Computed properties of RhMnSe4 (C2/m)

This crystal was modelled from CrMnSe4 (C2/m) by replacing Cr by Rh.

We optimised the atoms and lattice with plane-wave rev-vdW-DF2 in VASP, keeping the symmetry.

Computing times, on virtual CPUs of a shared Intel Xeon server
Method | k-points | One run
rev-vdW-DF2 (VASP) | 11×7×11 | not given
r2SCAN+rVV10 (VASP) | 11×7×11 | not given
PBEsol+DMFT (w2dynamics) | 10×6×10 | 18 min on 8 CPUs
One run is the wall time to compute the 6-atom cell from scratch, at fixed geometry with those k-points, plus any analysis of its bands, orbitals and charges, which differs between methods. DMFT's k-points and times are for primitive cells, which can have fewer atoms, and one run covers its bands and all the iterations of its loop.

The formation energy's elemental references include antiferromagnetic fcc Mn. The density of states is a broadened average over interpolated bands, and can be 20% or more from the value at the Fermi level itself. The spins were started parallel, and another order may lie lower.

Formation energy (eV/atom): rev-vdW-DF2 gives −0.415
Spin moment per atom (μB): rev-vdW-DF2 gives 0.44
Volume per atom (Å³): rev-vdW-DF2 gives 19.63
Density of states at E_F (states/eV per atom): rev-vdW-DF2 gives 0.49

It has no band gap in rev-vdW-DF2, and the states at the Fermi level are mainly Se p and Rh d. Dynamical mean-field theory (PBEsol+DMFT in w2dynamics; U = 6 eV and J = 0.76 eV on Mn d; U = 4.5 eV and J = 0.67 eV on Rh d; a static U of 3 eV on Se p) describes the paramagnet at 600 K. Such results depend on U and J, and some true Mott insulators stay metals. The paramagnet is a metal whose carriers scatter off the localised d electrons of Mn, so no mass enhancement is given. It has unscreened d moments of up to 3.1 μB.

The crystal is monoclinic, C2/m (No. 12), with a = 12.210 Å, b = 3.608 Å, c = 6.172 Å, β = 120.0°. Its sites are Rh 2d (0, 1/2, 1/2); Mn 2a (0, 0, 0); Se 4i (0.1297, 0, 0.460), 4i (0.3709, 0, 0.033).